Relaxed structures: GeSi2N4

One point defect at a time was put into GeSi2N4: N vacancy (site 1 of 8); Ge vacancy (site 1 of 2); Ge vacancy (site 2 of 2). The perfect cell has 28 atoms. Its lattice was held, and the atoms relaxed.

A neutral Ge vacancy (site 1 of 2) in GeSi2N4 (Pm), 28-atom cell, spin-polarized, relaxed in PBEsol (Quantum ESPRESSO):
27
Lattice="0 -5.9364 0 7.7892 0 0.0051 -3.8902 2.9682 6.7146" pbc="T T T"
N 5.401 -2.961 0.283
N 5.401 -0.008 0.283
Si 5.371 -4.452 1.2
Si 5.33 -1.484 1.197
Si 2.201 -4.452 1.61
Si 2.231 -1.484 1.56
N 3.863 -4.452 2.039
N 1.369 -2.955 2.034
N 1.369 -0.013 2.034
N -1.018 -4.452 2.224
N 3.876 -1.484 2.153
N -1.064 -1.484 2.257
Si -0.248 -2.966 2.756
Si -0.248 -0.003 2.756
Ge 4.143 -1.484 3.97
N -0.07 -2.965 4.486
N 5.014 -2.956 4.546
N -0.07 -0.003 4.486
N 5.014 -0.012 4.546
N 2.515 1.484 4.476
N 2.464 -1.484 4.643
Ge 1.659 -3.006 5.15
Ge 1.659 0.038 5.15
Si -1.421 -2.976 5.579
Si -1.421 0.008 5.579
N -1.439 1.484 6.539
N -1.464 -1.484 6.564

A neutral Ge vacancy (site 2 of 2) in GeSi2N4 (Pm), 28-atom cell, spin-polarized, relaxed in PBEsol (Quantum ESPRESSO):
27
Lattice="0 -5.9364 0 7.7892 0 0.0051 -3.8902 2.9682 6.7146" pbc="T T T"
N 5.317 -2.968 0.295
N 5.371 0 0.289
Si 5.353 -4.428 1.173
Si 5.353 -1.508 1.173
Si 2.309 -4.458 1.579
Si 2.309 -1.479 1.579
N 1.433 0 1.942
N 1.45 -2.968 2.042
N -0.984 -4.451 2.177
N 3.932 -4.475 2.205
N -0.984 -1.486 2.177
N 3.932 -1.462 2.205
Si -0.159 0 2.64
Si -0.201 -2.968 2.707
Ge 4.088 -1.476 4.046
Ge 4.088 1.476 4.046
N -0.157 0 4.373
N -0.11 -2.968 4.452
N 2.319 -1.43 4.509
N 2.319 1.43 4.509
N 4.956 -2.968 4.638
N 4.972 0 4.672
Ge 1.586 -2.968 5.18
Si -1.41 -2.968 5.596
Si -1.355 0 5.622
N -1.378 -1.484 6.545
N -1.378 1.484 6.545
